Relaxed structures: NbCrN

In NbCrN, one Cr atom in 8 was replaced by Al, Cu or Sn. All runs used one cell of 24 atoms, in which the atoms and the lattice relaxed.

NbCrN (P4/nmm), relaxed in HISS:
{"group": "P4/nmm", "origin": 2, "cell": {"a": 2.971, "c": 7.332}, "sites": [["Cr", "2c", 0.25, 0.25, 0.0838], ["N", "2c", 0.25, 0.25, 0.3653], ["Nb", "2c", 0.25, 0.25, 0.6805]]}

Al substituting for Cr in NbCrN (P4/nmm), 1 in 8, relaxed in r2SCAN:
{"group": "I4mm", "cell": {"a": 6.046, "c": 14.698}, "sites": [["Al", "2a", 0, 0, 0.0367], ["Cr", "2a", 0, 0, 0.5449], ["Cr", "4b", 0, 0.5, 0.0427], ["Cr", "8c", 0.242, 0.242, 0.4568], ["N", "2a", 0, 0, 0.1791], ["N", "2a", 0, 0, 0.6857], ["N", "4b", 0, 0.5, 0.1811], ["N", "8c", 0.2496, 0.2496, 0.8191], ["Nb", "2a", 0, 0, 0.3378], ["Nb", "2a", 0, 0, 0.8416], ["Nb", "4b", 0, 0.5, 0.3391], ["Nb", "8c", 0.2461, 0.2461, 0.6612]]}

Al substituting for Cr in NbCrN (P4/nmm), 1 in 8, relaxed in PBEsol:
{"group": "I4mm", "cell": {"a": 6.027, "c": 14.533}, "sites": [["Al", "2a", 0, 0, 0.0369], ["Cr", "2a", 0, 0, 0.545], ["Cr", "4b", 0, 0.5, 0.0429], ["Cr", "8c", 0.2414, 0.2414, 0.4566], ["N", "2a", 0, 0, 0.1792], ["N", "2a", 0, 0, 0.6852], ["N", "4b", 0, 0.5, 0.1802], ["N", "8c", 0.2494, 0.2494, 0.8199], ["Nb", "2a", 0, 0, 0.3353], ["Nb", "2a", 0, 0, 0.8398], ["Nb", "4b", 0, 0.5, 0.3369], ["Nb", "8c", 0.2461, 0.2461, 0.6631]]}

Al substituting for Cr in NbCrN (P4/nmm), 1 in 8, relaxed in r2SCAN+rVV10:
{"group": "I4mm", "cell": {"a": 6.037, "c": 14.655}, "sites": [["Al", "2a", 0, 0, 0.0367], ["Cr", "2a", 0, 0, 0.545], ["Cr", "4b", 0, 0.5, 0.0427], ["Cr", "8c", 0.242, 0.242, 0.4568], ["N", "2a", 0, 0, 0.1792], ["N", "2a", 0, 0, 0.686], ["N", "4b", 0, 0.5, 0.1812], ["N", "8c", 0.2496, 0.2496, 0.8189], ["Nb", "2a", 0, 0, 0.3376], ["Nb", "2a", 0, 0, 0.8415], ["Nb", "4b", 0, 0.5, 0.3389], ["Nb", "8c", 0.2461, 0.2461, 0.6614]]}

Al substituting for Cr in NbCrN (P4/nmm), 1 in 8, relaxed in HSE06:
{"group": "I4mm", "cell": {"a": 6.002, "c": 14.634}, "sites": [["Al", "2a", 0, 0, 0.0351], ["Cr", "2a", 0, 0, 0.5451], ["Cr", "4b", 0, 0.5, 0.0417], ["Cr", "8c", 0.2424, 0.2424, 0.4572], ["N", "2a", 0, 0, 0.1799], ["N", "2a", 0, 0, 0.6863], ["N", "4b", 0, 0.5, 0.1813], ["N", "8c", 0.2497, 0.2497, 0.3183], ["Nb", "2a", 0, 0, 0.3396], ["Nb", "2a", 0, 0, 0.8416], ["Nb", "4b", 0, 0.5, 0.3395], ["Nb", "8c", 0.2463, 0.2463, 0.6613]]}

Al substituting for Cr in NbCrN (P4/nmm), 1 in 8, relaxed in HISS:
{"group": "I4mm", "cell": {"a": 5.973, "c": 14.647}, "sites": [["Al", "2a", 0, 0, 0.0345], ["Cr", "2a", 0, 0, 0.5454], ["Cr", "4b", 0, 0.5, 0.0411], ["Cr", "8c", 0.2428, 0.2428, 0.4575], ["N", "2a", 0, 0, 0.1803], ["N", "2a", 0, 0, 0.6869], ["N", "4b", 0, 0.5, 0.1821], ["N", "8c", 0.2491, 0.2491, 0.3173], ["Nb", "2a", 0, 0, 0.3415], ["Nb", "2a", 0, 0, 0.8423], ["Nb", "4b", 0, 0.5, 0.34], ["Nb", "8c", 0.2463, 0.2463, 0.6608]]}

Cu substituting for Cr in NbCrN (P4/nmm), 1 in 8, relaxed in r2SCAN:
{"group": "I4mm", "cell": {"a": 6.021, "c": 14.76}, "sites": [["Cr", "2a", 0, 0, 0.5435], ["Cr", "4b", 0, 0.5, 0.0417], ["Cr", "8c", 0.2431, 0.2431, 0.4572], ["Cu", "2a", 0, 0, 0.0371], ["N", "2a", 0, 0, 0.1877], ["N", "2a", 0, 0, 0.6843], ["N", "4b", 0, 0.5, 0.1801], ["N", "8c", 0.2488, 0.2488, 0.8191], ["Nb", "2a", 0, 0, 0.3377], ["Nb", "2a", 0, 0, 0.8425], ["Nb", "4b", 0, 0.5, 0.3389], ["Nb", "8c", 0.25, 0.25, 0.6601]]}

Cu substituting for Cr in NbCrN (P4/nmm), 1 in 8, relaxed in PBEsol:
{"group": "I4mm", "cell": {"a": 6.004, "c": 14.57}, "sites": [["Cr", "2a", 0, 0, 0.5437], ["Cr", "4b", 0, 0.5, 0.0418], ["Cr", "8c", 0.2438, 0.2438, 0.457], ["Cu", "2a", 0, 0, 0.0385], ["N", "2a", 0, 0, 0.187], ["N", "2a", 0, 0, 0.6841], ["N", "4b", 0, 0.5, 0.1792], ["N", "8c", 0.2491, 0.2491, 0.8198], ["Nb", "2a", 0, 0, 0.3365], ["Nb", "2a", 0, 0, 0.8401], ["Nb", "4b", 0, 0.5, 0.3366], ["Nb", "8c", 0.2499, 0.2499, 0.162]]}

Cu substituting for Cr in NbCrN (P4/nmm), 1 in 8, relaxed in r2SCAN+rVV10:
{"group": "I4mm", "cell": {"a": 6.012, "c": 14.711}, "sites": [["Cr", "2a", 0, 0, 0.5436], ["Cr", "4b", 0, 0.5, 0.0417], ["Cr", "8c", 0.2432, 0.2432, 0.4573], ["Cu", "2a", 0, 0, 0.0373], ["N", "2a", 0, 0, 0.1876], ["N", "2a", 0, 0, 0.6846], ["N", "4b", 0, 0.5, 0.1803], ["N", "8c", 0.2489, 0.2489, 0.8189], ["Nb", "2a", 0, 0, 0.3376], ["Nb", "2a", 0, 0, 0.8424], ["Nb", "4b", 0, 0.5, 0.3387], ["Nb", "8c", 0.2499, 0.2499, 0.6602]]}

Cu substituting for Cr in NbCrN (P4/nmm), 1 in 8, relaxed in HSE06:
{"group": "I4mm", "cell": {"a": 5.977, "c": 14.707}, "sites": [["Cr", "2a", 0, 0, 0.5437], ["Cr", "4b", 0, 0.5, 0.0406], ["Cr", "8c", 0.2415, 0.2415, 0.4576], ["Cu", "2a", 0, 0, 0.0379], ["N", "2a", 0, 0, 0.1871], ["N", "2a", 0, 0, 0.6854], ["N", "4b", 0, 0.5, 0.1804], ["N", "8c", 0.2486, 0.2486, 0.8184], ["Nb", "2a", 0, 0, 0.3373], ["Nb", "2a", 0, 0, 0.844], ["Nb", "4b", 0, 0.5, 0.3389], ["Nb", "8c", 0.249, 0.249, 0.6602]]}

Cu substituting for Cr in NbCrN (P4/nmm), 1 in 8, relaxed in HISS:
{"group": "I4mm", "cell": {"a": 5.953, "c": 14.704}, "sites": [["Cr", "2a", 0, 0, 0.5435], ["Cr", "4b", 0, 0.5, 0.0401], ["Cr", "8c", 0.2417, 0.2417, 0.458], ["Cu", "2a", 0, 0, 0.0386], ["N", "2a", 0, 0, 0.1865], ["N", "2a", 0, 0, 0.6858], ["N", "4b", 0, 0.5, 0.1814], ["N", "8c", 0.2485, 0.2485, 0.8174], ["Nb", "2a", 0, 0, 0.3375], ["Nb", "2a", 0, 0, 0.8453], ["Nb", "4b", 0, 0.5, 0.3396], ["Nb", "8c", 0.2485, 0.2485, 0.6597]]}

Sn substituting for Cr in NbCrN (P4/nmm), 1 in 8, relaxed in r2SCAN:
{"group": "I4mm", "cell": {"a": 6.061, "c": 14.949}, "sites": [["Cr", "2a", 0, 0, 0.5458], ["Cr", "4b", 0, 0.5, 0.0447], ["Cr", "8c", 0.2359, 0.2359, 0.4535], ["N", "2a", 0, 0, 0.1912], ["N", "2a", 0, 0, 0.6849], ["N", "4b", 0, 0.5, 0.1823], ["N", "8c", 0.2496, 0.2496, 0.8183], ["Nb", "2a", 0, 0, 0.3377], ["Nb", "2a", 0, 0, 0.8381], ["Nb", "4b", 0, 0.5, 0.3388], ["Nb", "8c", 0.2477, 0.2477, 0.6631], ["Sn", "2a", 0, 0, 0.0308]]}

Sn substituting for Cr in NbCrN (P4/nmm), 1 in 8, relaxed in PBEsol:
{"group": "I4mm", "cell": {"a": 6.043, "c": 14.773}, "sites": [["Cr", "2a", 0, 0, 0.5464], ["Cr", "4b", 0, 0.5, 0.0449], ["Cr", "8c", 0.235, 0.235, 0.4535], ["N", "2a", 0, 0, 0.1907], ["N", "2a", 0, 0, 0.6842], ["N", "4b", 0, 0.5, 0.1811], ["N", "8c", 0.2498, 0.2498, 0.8193], ["Nb", "2a", 0, 0, 0.3359], ["Nb", "2a", 0, 0, 0.8361], ["Nb", "4b", 0, 0.5, 0.3363], ["Nb", "8c", 0.248, 0.248, 0.665], ["Sn", "2a", 0, 0, 0.0307]]}

Sn substituting for Cr in NbCrN (P4/nmm), 1 in 8, relaxed in r2SCAN+rVV10:
{"group": "I4mm", "cell": {"a": 6.052, "c": 14.9}, "sites": [["Cr", "2a", 0, 0, 0.5458], ["Cr", "4b", 0, 0.5, 0.0447], ["Cr", "8c", 0.236, 0.236, 0.4536], ["N", "2a", 0, 0, 0.1911], ["N", "2a", 0, 0, 0.6851], ["N", "4b", 0, 0.5, 0.1824], ["N", "8c", 0.2496, 0.2496, 0.8181], ["Nb", "2a", 0, 0, 0.3377], ["Nb", "2a", 0, 0, 0.8381], ["Nb", "4b", 0, 0.5, 0.3387], ["Nb", "8c", 0.2476, 0.2476, 0.6632], ["Sn", "2a", 0, 0, 0.0309]]}

Sn substituting for Cr in NbCrN (P4/nmm), 1 in 8, relaxed in HSE06:
{"group": "I4mm", "cell": {"a": 6.022, "c": 14.856}, "sites": [["Cr", "2a", 0, 0, 0.5451], ["Cr", "4b", 0, 0.5, 0.0436], ["Cr", "8c", 0.2371, 0.2371, 0.4539], ["N", "2a", 0, 0, 0.191], ["N", "2a", 0, 0, 0.6856], ["N", "4b", 0, 0.5, 0.1827], ["N", "8c", 0.25, 0.25, 0.3175], ["Nb", "2a", 0, 0, 0.3394], ["Nb", "2a", 0, 0, 0.8385], ["Nb", "4b", 0, 0.5, 0.3391], ["Nb", "8c", 0.2468, 0.2468, 0.6632], ["Sn", "2a", 0, 0, 0.0308]]}

Sn substituting for Cr in NbCrN (P4/nmm), 1 in 8, relaxed in HISS:
{"group": "I4mm", "cell": {"a": 5.994, "c": 14.877}, "sites": [["Cr", "2a", 0, 0, 0.5451], ["Cr", "4b", 0, 0.5, 0.0435], ["Cr", "8c", 0.2376, 0.2376, 0.4539], ["N", "2a", 0, 0, 0.1919], ["N", "2a", 0, 0, 0.6862], ["N", "4b", 0, 0.5, 0.1837], ["N", "8c", 0.2498, 0.2498, 0.3165], ["Nb", "2a", 0, 0, 0.3406], ["Nb", "2a", 0, 0, 0.8393], ["Nb", "4b", 0, 0.5, 0.3395], ["Nb", "8c", 0.2471, 0.2471, 0.6628], ["Sn", "2a", 0, 0, 0.0307]]}
